Relaxed structures: Ti4AlN3

The amount of C in Ti4AlN3 was varied, by putting it in place of one N atom (site 1 of 2) in cells of 64 and 16 atoms. In each cell the atoms and the lattice relaxed.

Ti4AlN3 (P63/mmc), relaxed in WC (ABINIT):
{"group": "P6_3/mmc", "cell": {"a": 2.969, "c": 23.26}, "sites": [["Al", "2c", "1/3", "2/3", 0.25], ["N", "2a", 0, 0, 0], ["N", "4f", "1/3", "2/3", 0.6055], ["Ti", "4e", 0, 0, 0.154], ["Ti", "4f", "1/3", "2/3", 0.0537]]}

Ti4AlN3 (P63/mmc), relaxed in vdW-DF3-opt2 (Quantum ESPRESSO):
{"group": "P6_3/mmc", "cell": {"a": 2.979, "c": 23.354}, "sites": [["Al", "2c", "1/3", "2/3", 0.25], ["N", "2a", 0, 0, 0], ["N", "4f", "1/3", "2/3", 0.6054], ["Ti", "4e", 0, 0, 0.1542], ["Ti", "4f", "1/3", "2/3", 0.0537]]}

Ti4AlN3 (P63/mmc), relaxed in LDA (CP2K):
{"group": "P6_3/mmc", "cell": {"a": 2.94, "c": 23.031}, "sites": [["Al", "2c", "1/3", "2/3", 0.25], ["N", "2a", 0, 0, 0], ["N", "4f", "1/3", "2/3", 0.6057], ["Ti", "4e", 0, 0, 0.1543], ["Ti", "4f", "1/3", "2/3", 0.0538]]}

C substituting for N (site 1 of 2) in Ti4AlN3 (P63/mmc), 4.17% C, relaxed in r2SCAN (our DFT code):
{"group": "P-3m1", "cell": {"a": 5.959, "c": 23.442}, "sites": [["Al", "2d", "1/3", "2/3", 0.7498], ["Al", "6i", 0.1666, 0.3332, 0.2502], ["C", "1a", 0, 0, 0], ["N", "1b", 0, 0, 0.5], ["N", "2d", "1/3", "2/3", 0.106], ["N", "2d", "1/3", "2/3", 0.3948], ["N", "3e", 0, 0.5, 0], ["N", "3f", 0, 0.5, 0.5], ["N", "6i", 0.1667, 0.3333, 0.6052], ["N", "6i", 0.1668, 0.3336, 0.8945], ["Ti", "2c", 0, 0, 0.1549], ["Ti", "2c", 0, 0, 0.3456], ["Ti", "2d", "1/3", "2/3", 0.554], ["Ti", "2d", "1/3", "2/3", 0.9454], ["Ti", "6i", 0, 0.5, 0.6544], ["Ti", "6i", 0.0003, 0.5001, 0.845], ["Ti", "6i", 0.1661, 0.3322, 0.0535], ["Ti", "6i", 0.1667, 0.3333, 0.446]]}

C substituting for N (site 1 of 2) in Ti4AlN3 (P63/mmc), 4.17% C, relaxed in PBEsol (our DFT code):
{"group": "P-3m1", "cell": {"a": 5.924, "c": 23.304}, "sites": [["Al", "2d", "1/3", "2/3", 0.7498], ["Al", "6i", 0.1666, 0.3332, 0.2502], ["C", "1a", 0, 0, 0], ["N", "1b", 0, 0, 0.5], ["N", "2d", "1/3", "2/3", 0.1062], ["N", "2d", "1/3", "2/3", 0.3945], ["N", "3e", 0, 0.5, 0], ["N", "3f", 0, 0.5, 0.5], ["N", "6i", 0.1667, 0.3333, 0.6054], ["N", "6i", 0.1667, 0.3334, 0.8942], ["Ti", "2c", 0, 0, 0.1545], ["Ti", "2c", 0, 0, 0.346], ["Ti", "2d", "1/3", "2/3", 0.5539], ["Ti", "2d", "1/3", "2/3", 0.9456], ["Ti", "6i", 0, 0.5, 0.654], ["Ti", "6i", 0.0004, 0.5002, 0.8453], ["Ti", "6i", 0.1663, 0.3327, 0.0535], ["Ti", "6i", "1/6", "1/3", 0.4461]]}

C substituting for N (site 1 of 2) in Ti4AlN3 (P63/mmc), 4.17% C, relaxed in vdW-DF3-opt2 (Quantum ESPRESSO):
{"group": "P-3m1", "cell": {"a": 5.954, "c": 23.404}, "sites": [["Al", "2d", "1/3", "2/3", 0.7498], ["Al", "6i", 0.1666, 0.3332, 0.2502], ["C", "1a", 0, 0, 0], ["N", "1b", 0, 0, 0.5], ["N", "2d", "1/3", "2/3", 0.1062], ["N", "2d", "1/3", "2/3", 0.3946], ["N", "3e", 0, 0.5, 0], ["N", "3f", 0, 0.5, 0.5], ["N", "6i", 0.1667, 0.3333, 0.6054], ["N", "6i", 0.1667, 0.3334, 0.8943], ["Ti", "2c", 0, 0, 0.1548], ["Ti", "2c", 0, 0, 0.3458], ["Ti", "2d", "1/3", "2/3", 0.5539], ["Ti", "2d", "1/3", "2/3", 0.9455], ["Ti", "6i", 0, 0.5, 0.6543], ["Ti", "6i", 0.0004, 0.5002, 0.8451], ["Ti", "6i", 0.1663, 0.3325, 0.0535], ["Ti", "6i", "1/6", 0.3333, 0.4461]]}

C substituting for N (site 1 of 2) in Ti4AlN3 (P63/mmc), 4.17% C, relaxed in r2SCAN+D3(BJ) (our DFT code):
{"group": "P-3m1", "cell": {"a": 5.931, "c": 23.324}, "sites": [["Al", "2d", "1/3", "2/3", 0.7498], ["Al", "6i", 0.1666, 0.3332, 0.2502], ["C", "1a", 0, 0, 0], ["N", "1b", 0, 0, 0.5], ["N", "2d", "1/3", "2/3", 0.1062], ["N", "2d", "1/3", "2/3", 0.3946], ["N", "3e", 0, 0.5, 0], ["N", "3f", 0, 0.5, 0.5], ["N", "6i", 0.1667, 0.3333, 0.6054], ["N", "6i", 0.1668, 0.3335, 0.8943], ["Ti", "2c", 0, 0, 0.1552], ["Ti", "2c", 0, 0, 0.3453], ["Ti", "2d", "1/3", "2/3", 0.554], ["Ti", "2d", "1/3", "2/3", 0.9454], ["Ti", "6i", 0, 0.5, 0.6548], ["Ti", "6i", 0.0003, 0.5001, 0.8446], ["Ti", "6i", 0.1661, 0.3323, 0.0536], ["Ti", "6i", 0.1667, 0.3333, 0.446]]}

C substituting for N (site 1 of 2) in Ti4AlN3 (P63/mmc), 4.17% C, relaxed in HSE06 (VASP):
{"group": "P-3m1", "cell": {"a": 5.927, "c": 23.31}, "sites": [["Al", "2d", "1/3", "2/3", 0.7496], ["Al", "6i", 0.1665, 0.333, 0.2505], ["C", "1a", 0, 0, 0], ["N", "1b", 0, 0, 0.5], ["N", "2d", "1/3", "2/3", 0.1061], ["N", "2d", "1/3", "2/3", 0.3948], ["N", "3e", 0, 0.5, 0], ["N", "3f", 0, 0.5, 0.5], ["N", "6i", 0.1667, 0.3334, 0.6052], ["N", "6i", 0.1667, 0.3335, 0.8942], ["Ti", "2c", 0, 0, 0.1555], ["Ti", "2c", 0, 0, 0.3454], ["Ti", "2d", "1/3", "2/3", 0.5541], ["Ti", "2d", "1/3", "2/3", 0.9451], ["Ti", "6i", 0.0001, 0.5001, 0.1554], ["Ti", "6i", 0.0003, 0.5002, 0.3456], ["Ti", "6i", 0.1661, 0.3321, 0.0543], ["Ti", "6i", 0.1667, 0.3334, 0.4458]]}

C substituting for N (site 1 of 2) in Ti4AlN3 (P63/mmc), 4.17% C, relaxed in LDA (CP2K):
{"group": "P-3m1", "cell": {"a": 5.878, "c": 23.075}, "sites": [["Al", "2d", "1/3", "2/3", 0.7497], ["Al", "6i", 0.1666, 0.3332, 0.2502], ["C", "1a", 0, 0, 0], ["N", "1b", 0, 0, 0.5], ["N", "2d", "1/3", "2/3", 0.1065], ["N", "2d", "1/3", "2/3", 0.3943], ["N", "3e", 0, 0.5, 0], ["N", "3f", 0, 0.5, 0.5], ["N", "6i", 0.1667, 0.3333, 0.6057], ["N", "6i", 0.1667, 0.3334, 0.894], ["Ti", "2c", 0, 0, 0.1549], ["Ti", "2c", 0, 0, 0.3457], ["Ti", "2d", "1/3", "2/3", 0.5539], ["Ti", "2d", "1/3", "2/3", 0.9455], ["Ti", "6i", 0, 0.5, 0.6544], ["Ti", "6i", 0.0004, 0.5002, 0.845], ["Ti", "6i", 0.1664, 0.3327, 0.0536], ["Ti", "6i", "1/6", "1/3", 0.4461]]}

C substituting for N (site 1 of 2) in Ti4AlN3 (P63/mmc), 16.7% C, relaxed in r2SCAN (our DFT code):
16
Lattice="2.9923 0 0 -1.4962 2.5914 0 0 0 23.4105" pbc="T T T"
C 0 0 0
Ti 0 1.728 1.24
N 1.496 0.864 2.506
Ti 0 0 3.646
Al 0 1.728 5.864
Ti 0 0 8.103
N 1.496 0.864 9.248
Ti 0 1.728 10.45
N 0 0 11.705
Ti 1.496 0.864 12.96
N 0 1.728 14.163
Ti 0 0 15.307
Al 1.496 0.864 17.546
Ti 0 0 19.765
N 0 1.728 20.904
Ti 1.496 0.864 22.17

C substituting for N (site 1 of 2) in Ti4AlN3 (P63/mmc), 16.7% C, relaxed in PBEsol (our DFT code):
16
Lattice="2.9756 0 0 -1.4878 2.5769 0 0 0 23.2576" pbc="T T T"
C 0 0 0
Ti 0 1.718 1.234
N 1.488 0.859 2.491
Ti 0 0 3.611
Al 0 1.718 5.824
Ti 0 0 8.059
N 1.488 0.859 9.182
Ti 0 1.718 10.384
N 0 0 11.629
Ti 1.488 0.859 12.873
N 0 1.718 14.075
Ti 0 0 15.199
Al 1.488 0.859 17.433
Ti 0 0 19.647
N 0 1.718 20.767
Ti 1.488 0.859 22.024

C substituting for N (site 1 of 2) in Ti4AlN3 (P63/mmc), 16.7% C, relaxed in vdW-DF3-opt2 (Quantum ESPRESSO):
16
Lattice="2.9905 0 0 -1.4952 2.5898 0 0 0 23.3603" pbc="T T T"
C 0 0 0
Ti 0 1.727 1.239
N 1.495 0.863 2.501
Ti 0 0 3.633
Al 0 1.727 5.85
Ti 0 0 8.088
N 1.495 0.863 9.224
Ti 0 1.727 10.429
N 0 0 11.68
Ti 1.495 0.863 12.931
N 0 1.727 14.136
Ti 0 0 15.272
Al 1.495 0.863 17.51
Ti 0 0 19.727
N 0 1.727 20.859
Ti 1.495 0.863 22.121

C substituting for N (site 1 of 2) in Ti4AlN3 (P63/mmc), 16.7% C, relaxed in r2SCAN+D3(BJ) (our DFT code):
16
Lattice="2.9777 0 0 -1.4889 2.5788 0 0 0 23.2961" pbc="T T T"
C 0 0 0
Ti 0 1.719 1.237
N 1.489 0.86 2.497
Ti 0 0 3.637
Al 0 1.719 5.836
Ti 0 0 8.056
N 1.489 0.86 9.199
Ti 0 1.719 10.397
N 0 0 11.648
Ti 1.489 0.86 12.899
N 0 1.719 14.097
Ti 0 0 15.241
Al 1.489 0.86 17.46
Ti 0 0 19.659
N 0 1.719 20.799
Ti 1.489 0.86 22.059

C substituting for N (site 1 of 2) in Ti4AlN3 (P63/mmc), 16.7% C, relaxed in HSE06 (VASP):
16
Lattice="2.9757 0 0 -1.4879 2.5771 0 0 0 23.2716" pbc="T T T"
C 0 0 0
Ti 0 1.718 1.234
N 1.488 0.859 2.49
Ti 0 0 3.63
Al 0 1.718 5.824
Ti 0 0 8.048
N 1.488 0.859 9.189
Ti 0 1.718 10.379
N 0 0 11.636
Ti 1.488 0.859 12.893
N 0 1.718 14.083
Ti 0 0 15.223
Al 1.488 0.859 17.448
Ti 0 0 19.642
N 0 1.718 20.782
Ti 1.488 0.859 22.038

C substituting for N (site 1 of 2) in Ti4AlN3 (P63/mmc), 16.7% C, relaxed in LDA (CP2K):
16
Lattice="2.9523 0 0 -1.4761 2.5568 0 0 0 23.0258" pbc="T T T"
C 0 0 0
Ti 0 1.705 1.223
N 1.476 0.852 2.471
Ti 0 0 3.582
Al 0 1.705 5.765
Ti 0 0 7.969
N 1.476 0.852 9.084
Ti 0 1.705 10.279
N 0 0 11.513
Ti 1.476 0.852 12.747
N 0 1.705 13.942
Ti 0 0 15.057
Al 1.476 0.852 17.261
Ti 0 0 19.443
N 0 1.705 20.555
Ti 1.476 0.852 21.803
